Relaxed structures: MnNiTe2

In MnNiTe2, every Mn atom was replaced by Fe, Co or Zn. Each began in the structure of MnNiTe2, and the atoms and the lattice relaxed within its symmetry.

MnNiTe2 (P-3m1), spin-polarized, relaxed in PBEsol (VASP):
{"group": "P-3m1", "cell": {"a": 3.977, "c": 5.568}, "sites": [["Mn", "1b", 0, 0, 0.5], ["Ni", "1a", 0, 0, 0], ["Te", "2d", "1/3", "2/3", 0.7632]]}

CoNiTe2 (P-3m1), relaxed in PBEsol (VASP):
{"group": "P-3m1", "cell": {"a": 3.916, "c": 5.188}, "sites": [["Co", "1b", 0, 0, 0.5], ["Ni", "1a", 0, 0, 0], ["Te", "2d", "1/3", "2/3", 0.7395]]}

ZnNiTe2 (P-3m1), held on the lattice of MnNiTe2, relaxed in PBEsol (VASP):
{"group": "P-3m1", "cell": {"a": 3.977, "c": 5.568}, "sites": [["Ni", "1a", 0, 0, 0], ["Te", "2d", "1/3", "2/3", 0.7729], ["Zn", "1b", 0, 0, 0.5]]}
